Computed properties of InSbSe (Pm)

The starting structure is a calculated one from the Alexandria database (agm002018989).

HSE06+D3: hybrid DFT (VASP), gave the structure
r2SCAN+D3(BJ): meta-GGA DFT (our DFT code), relaxed for itself
PET-OMAD-S+D3(BJ): machine-learned potential, relaxed for itself
r2SCAN+rVV10: meta-GGA DFT (our DFT code), relaxed for itself

Computing times, on virtual CPUs of a shared AMD EPYC server
Method | k-points | One run
HSE06+D3 (VASP) | 3×4×3 | not given
r2SCAN+D3(BJ) (our DFT code) | 4×6×4 | 81 s on 1 CPU
r2SCAN+rVV10 (our DFT code) | 4×6×4 | 43 s on 1 CPU
HISS (our DFT code) | 3×4×3 | 2.3 min on 1 CPU
PET-OMAD-S+D3(BJ) | n/a | under 1 s on 1 CPU
One run is the wall time to compute the 6-atom cell from scratch, at fixed geometry with those k-points, plus any analysis of its bands, orbitals and charges, which differs between methods. Semilocal runs correct the energies, forces and stresses of HSE06+D3 (VASP) and HISS (our DFT code) for a coarse k-mesh, and a single run's time leaves them out.

Spin-orbit coupling is left out of the properties listed below, though the crystal holds Sb. HSE06+D3 (VASP): In tests on layered crystals, this functional mostly had a layer's own lattice within 1%, but put the layers 2 to 3% too far apart. The HSE06+D3 k-mesh is coarse, which can put its gap about 0.05 eV off.

The crystal is monoclinic (Pm). Its primitive cell in POSCAR format:
InSbSe
1.0
6.846 0 -0.0503
0 4.0667 0
-2.2802 0 7.3464
Se In Sb
2 2 2
Direct
0.4043 0 0.1328
0.9223 0.5 0.1903
0.0015 0 0.0016
0.5358 0.5 0.9801
0.7944 0 0.6225
0.5 0.5 0.6077

In has 1 Sb at 2.80 to 2.83 and 3 Se at 2.63 to 2.65 Å.

Property | HSE06+D3 | r2SCAN+D3(BJ) | PET-OMAD-S+D3(BJ) | r2SCAN+rVV10
Band gap (eV) | 1.41 | 1.08 | n/a | 1.05
Formation energy (eV/atom) | n/a | −0.414 | −0.196 | −0.406
Volume per atom (Å³) | 34.01 | 33.50 | 30.24 | 33.38
Bulk modulus (GPa) | n/a | n/a | 25 | n/a
Harmonic-mean electron mass (m_e) | n/a | 0.357 | n/a | 0.360
Harmonic-mean hole mass (m_e) | n/a | 0.85 | n/a | 0.86

In HSE06+D3 the gap is indirect; the conduction edge is mainly In s and Se p. rVV10 in our DFT code disagrees on the harmonic-mean electron mass, giving 0.577 m_e.

At 0 K, rVV10 in our DFT code finds no imaginary vibration at the zone centre.